Relaxed structures: SiP

Biaxial strain was applied to a sheet of SiP in its plane. Positive strain is tensile. Only the atoms relaxed in the strained cells.

A sheet of SiP, relaxed in LAK (VASP):
12
Lattice="0.5991 -3.4894 0 9.861 3.4891 0 0 0 17.7207" pbc="T T F"
P 2.326 0.399 6.558
P 5.769 -0.806 7.236
P 9.326 1.601 7.181
Si 1.66 -1.511 7.577
Si 4.19 0.719 7.802
Si 9.24 -0.21 8.56
Si 6.999 -0.594 9.161
Si 1.589 -1.523 9.919
Si 4.119 0.707 10.145
P 0.01 0.002 10.486
P 6.313 1.084 10.541
P 3.453 -1.203 11.164

A sheet of SiP, -2% biaxial strain in its plane, relaxed in r2SCAN (VASP):
12
Lattice="0.5834 -3.3981 0 9.591 3.3958 0 0 0 17.7207" pbc="T T F"
P 2.274 0.39 6.484
P 9.046 1.553 7.138
P 5.65 -0.779 7.226
Si 1.63 -1.469 7.561
Si 4.061 0.697 7.809
Si 8.99 -0.206 8.546
Si 6.805 -0.581 9.176
Si 1.56 -1.481 9.913
Si 3.992 0.685 10.161
P 10.146 -0.007 10.496
P 6.166 1.059 10.584
P 3.347 -1.174 11.237

A sheet of SiP, -2% biaxial strain in its plane, relaxed in PBEsol (VASP):
12
Lattice="0.5807 -3.3823 0 9.5269 3.3767 0 0 0 17.7207" pbc="T T F"
P 2.259 0.388 6.445
P 8.974 1.541 7.117
P 5.621 -0.776 7.211
Si 1.624 -1.462 7.554
Si 4.02 0.69 7.812
Si 8.94 -0.206 8.547
Si 6.752 -0.582 9.175
Si 1.565 -1.472 9.909
Si 3.961 0.68 10.167
P 10.071 -0.012 10.51
P 6.137 1.054 10.604
P 3.325 -1.17 11.276

A sheet of SiP, -2% biaxial strain in its plane, relaxed in LAK (VASP):
12
Lattice="0.5868 -3.4175 0 9.6598 3.4176 0 0 0 17.7207" pbc="T T F"
P 2.294 0.394 6.51
P 9.116 1.565 7.146
P 5.686 -0.783 7.233
Si 1.633 -1.479 7.56
Si 4.105 0.705 7.809
Si 9.05 -0.205 8.544
Si 6.858 -0.582 9.178
Si 1.556 -1.492 9.912
Si 4.028 0.692 10.161
P 10.221 -0.004 10.488
P 6.204 1.065 10.575
P 3.367 -1.181 11.211

A sheet of SiP, -1% biaxial strain in its plane, relaxed in r2SCAN (VASP):
12
Lattice="0.5894 -3.4327 0 9.6889 3.4304 0 0 0 17.7207" pbc="T T F"
P 2.288 0.393 6.506
P 5.688 -0.79 7.225
P 9.151 1.571 7.158
Si 1.644 -1.485 7.571
Si 4.101 0.704 7.804
Si 9.083 -0.207 8.556
Si 6.874 -0.587 9.165
Si 1.578 -1.496 9.918
Si 4.035 0.693 10.15
P 10.269 -0.004 10.497
P 6.216 1.067 10.563
P 3.39 -1.185 11.216

A sheet of SiP, -1% biaxial strain in its plane, relaxed in PBEsol (VASP):
12
Lattice="0.5866 -3.4168 0 9.6241 3.4111 0 0 0 17.7207" pbc="T T F"
P 2.273 0.39 6.467
P 9.079 1.559 7.139
P 5.659 -0.787 7.21
Si 1.639 -1.477 7.565
Si 4.06 0.697 7.807
Si 9.032 -0.208 8.558
Si 6.821 -0.588 9.164
Si 1.581 -1.487 9.914
Si 4.003 0.687 10.157
P 10.194 -0.009 10.511
P 6.187 1.062 10.583
P 3.369 -1.18 11.255

A sheet of SiP, -1% biaxial strain in its plane, relaxed in LAK (VASP):
12
Lattice="0.5927 -3.4524 0 9.7583 3.4525 0 0 0 17.7207" pbc="T T F"
P 2.308 0.396 6.534
P 5.728 -0.794 7.233
P 9.22 1.583 7.164
Si 1.647 -1.494 7.571
Si 4.148 0.712 7.803
Si 9.142 -0.207 8.553
Si 6.927 -0.588 9.169
Si 1.571 -1.507 9.918
Si 4.072 0.699 10.15
P 10.341 -0.002 10.489
P 6.257 1.074 10.557
P 3.411 -1.191 11.188

A sheet of SiP, +1% biaxial strain in its plane, relaxed in r2SCAN (VASP):
12
Lattice="0.6013 -3.5021 0 9.8846 3.4998 0 0 0 17.7207" pbc="T T F"
P 2.316 0.398 6.548
P 5.764 -0.813 7.224
P 9.359 1.607 7.197
Si 1.672 -1.516 7.591
Si 4.18 0.718 7.794
Si 9.27 -0.211 8.576
Si 7.009 -0.599 9.145
Si 1.613 -1.526 9.927
Si 4.122 0.708 10.131
P 0.029 0.005 10.497
P 6.319 1.085 10.524
P 3.477 -1.206 11.173

A sheet of SiP, +1% biaxial strain in its plane, relaxed in PBEsol (VASP):
12
Lattice="0.5985 -3.4858 0 9.8185 3.48 0 0 0 17.7207" pbc="T T F"
P 2.3 0.395 6.51
P 5.732 -0.81 7.211
P 9.287 1.594 7.18
Si 1.666 -1.508 7.584
Si 4.139 0.711 7.798
Si 9.217 -0.212 8.578
Si 6.956 -0.6 9.143
Si 1.616 -1.517 9.924
Si 4.089 0.702 10.137
P 0.023 0.004 10.511
P 6.287 1.079 10.542
P 3.456 -1.201 11.212

A sheet of SiP, +1% biaxial strain in its plane, relaxed in LAK (VASP):
12
Lattice="0.6047 -3.5222 0 9.9555 3.5222 0 0 0 17.7207" pbc="T T F"
P 2.34 0.402 6.574
P 5.806 -0.816 7.233
P 9.43 1.619 7.203
Si 1.676 -1.525 7.586
Si 4.227 0.726 7.795
Si 9.331 -0.211 8.572
Si 7.064 -0.6 9.149
Si 1.607 -1.537 9.926
Si 4.158 0.714 10.135
P 0.028 0.005 10.488
P 6.36 1.092 10.519
P 3.494 -1.213 11.147

A sheet of SiP, +2% biaxial strain in its plane, relaxed in r2SCAN (VASP):
12
Lattice="0.6072 -3.5368 0 9.9825 3.5344 0 0 0 17.7207" pbc="T T F"
P 2.331 0.4 6.569
P 5.802 -0.824 7.225
P 9.462 1.625 7.215
Si 1.685 -1.531 7.599
Si 4.218 0.724 7.79
Si 9.365 -0.213 8.586
Si 7.076 -0.606 9.136
Si 1.632 -1.54 9.932
Si 4.166 0.715 10.122
P 0.049 0.008 10.496
P 6.371 1.094 10.506
P 3.52 -1.216 11.153

A sheet of SiP, +2% biaxial strain in its plane, relaxed in PBEsol (VASP):
12
Lattice="0.6044 -3.5203 0 9.9158 3.5145 0 0 0 17.7207" pbc="T T F"
P 2.314 0.397 6.531
P 5.769 -0.822 7.212
P 9.39 1.612 7.199
Si 1.68 -1.524 7.593
Si 4.178 0.717 7.793
Si 9.31 -0.214 8.588
Si 7.022 -0.606 9.134
Si 1.635 -1.531 9.928
Si 4.133 0.71 10.128
P 0.043 0.007 10.51
P 6.338 1.088 10.522
P 3.499 -1.211 11.19

A sheet of SiP, +2% biaxial strain in its plane, relaxed in LAK (VASP):
12
Lattice="0.6107 -3.557 0 10.0541 3.5571 0 0 0 17.7207" pbc="T T F"
P 2.353 0.404 6.591
P 5.843 -0.828 7.233
P 9.535 1.637 7.223
Si 1.691 -1.541 7.596
Si 4.264 0.732 7.788
Si 9.426 -0.213 8.582
Si 7.131 -0.607 9.139
Si 1.628 -1.551 9.934
Si 4.201 0.721 10.126
P 0.049 0.008 10.489
P 6.411 1.101 10.498
P 3.539 -1.223 11.131
